Crystal record: Y5As4Te (Immm)

Y5As4Te was built from Sc5As4Te (Immm) by replacing Sc by Y.

Method
The geometry is from r2SCAN (VASP, 450 eV cutoff) under symmetry constraints. Values from PBEsol (VASP) and the machine-learned potential PET-OMat-S follow a separate relaxation.

Computing times, on virtual CPUs of a shared Intel Xeon server
Method | k-points | One run
r2SCAN (VASP) | 8×8×8 | 5.6 min on 6 CPUs
PBEsol (VASP) | 8×8×8 | 5.3 min on 2 CPUs
PET-OMat-S | n/a | under 1 s on 1 CPU
One run is the wall time to compute the 10-atom cell from scratch, at fixed geometry with those k-points, plus any analysis of its bands, orbitals and charges, which differs between methods.

The density of states is a broadened average over interpolated bands, and can be 20% or more from the value at the Fermi level itself.

Structure
The crystal is orthorhombic (Immm). Its primitive cell in JSON:
{"lattice_angstrom": [[-4.1518, 0.0, 0.0], [0.0, 5.8997, 0.0], [2.0759, -2.9499, -10.4429]], "species": ["Y", "Y", "Y", "Y", "Y", "As", "As", "As", "As", "Te"], "fractional": [[0.0, 0.0, 0.0], [0.8013, 0.8013, 0.6027], [0.1987, 0.1987, 0.3973], [0.6113, 0.6113, 0.2226], [0.3887, 0.3887, 0.7774], [0.4006, 0.9006, 0.8012], [0.5994, 0.0994, 0.1988], [0.203, 0.703, 0.4061], [0.797, 0.297, 0.5939], [0.0, 0.5, 0.0]]}

Properties
Property | Method and value
Formation energy (eV/atom) | r2SCAN gives −1.817, PBEsol gives −1.577, PET-OMat-S gives −1.545
Volume per atom (Å³) | r2SCAN gives 25.58, PBEsol gives 24.64, PET-OMat-S gives 25.66
Bulk modulus (GPa) | PET-OMat-S gives 71
Density of states at E_F (states/eV per atom) | r2SCAN gives 0.19, PBEsol gives 0.18

It has no band gap in r2SCAN, and the states at the Fermi level are mainly Y d.

Stability
At 0 K, PET-OMat-S finds no imaginary vibration in a supercell of 80 atoms.